Computed properties of MnPt4Zn (P4/mmm)

This crystal was modelled from FePt4Zn (P4/mmm) by replacing Fe by Mn.

Method
PBEsol: plane-wave DFT (our DFT code), gave the structure
HSE06: hybrid DFT (our DFT code), relaxed for itself
PET-OMat-S: machine-learned potential, relaxed for itself
r2SCAN: meta-GGA DFT (GPAW), at the PBEsol geometry

Computing times, on virtual CPUs of a shared AMD EPYC server
Method | k-points | One run
PBEsol (our DFT code) | 15×15×4 | 83 s on 1 CPU
r2SCAN (GPAW) | 15×15×4 | not given
HSE06 (our DFT code) | 12×12×3 | 44 s on 8 CPUs
PET-OMat-S | n/a | under 1 s on 1 CPU
PBEsol+DMFT (w2dynamics) | 18×18×4 | not given
One run is the wall time to compute the 6-atom cell from scratch, at fixed geometry with those k-points, plus any analysis of its bands, orbitals and charges, which differs between methods. DMFT's k-points and times are for primitive cells, which can have fewer atoms, and one run covers its bands and all the iterations of its loop.

The formation energy's elemental references include antiferromagnetic fcc Mn. HSE06 tends to make a metal's bands too wide and its moments too large, so a GGA is often nearer to measurement. The density of states is a broadened average over interpolated bands, and can be 20% or more from the value at the Fermi level itself. Bulk MnPt4Zn was computed with parallel spins. At its relaxed geometry under PBEsol, the lower of two antiparallel starts ends about 325 meV per magnetic atom lower, so the moment, gap and stability given are not the ground state's.

Structure
The crystal is tetragonal (P4/mmm). Its primitive cell in POSCAR format:
MnPt4Zn
1.0
-2.7764 0 0
0 -2.7764 0
0 0 11.1776
Mn Zn Pt
1 1 4
Direct
0 0 0
0.5 0.5 0.5
0 0 0.3417
0 0 0.6583
0.5 0.5 0.1591
0.5 0.5 0.8409

Stability
At 0 K, PBEsol finds no imaginary vibration at the zone centre.

Properties
Property | PBEsol | HSE06 | PET-OMat-S | r2SCAN
Formation energy (eV/atom) | −0.303 | −0.543 | −0.360 | n/a
Spin moment per atom (μB) | 0.66 | 0.78 | n/a | 0.74
Volume per atom (Å³) | 14.36 | 14.86 | 14.97 | n/a
Bulk modulus (GPa) | 219 | 205 | 177 | n/a
Density of states at E_F (states/eV per atom) | 0.76 | 0.32 | n/a | 0.48
Shear modulus (GPa) | 74 | 78 | 62 | n/a
Debye temperature from elasticity (K) | 285 | 293 | 261 | n/a

It has no band gap in PBEsol, and the states at the Fermi level are mainly Pt d and Mn d. It has none in HSE06 either. Dynamical mean-field theory (PBEsol+DMFT in w2dynamics; U = 6 eV and J = 0.76 eV on Mn d) describes the paramagnet at 600 K. Such results depend on U and J. The paramagnet is a bad metal, in which d electrons of Mn scatter too strongly to form quasiparticles, so it has no mass enhancement. It has unscreened d moments of up to 3.7 μB.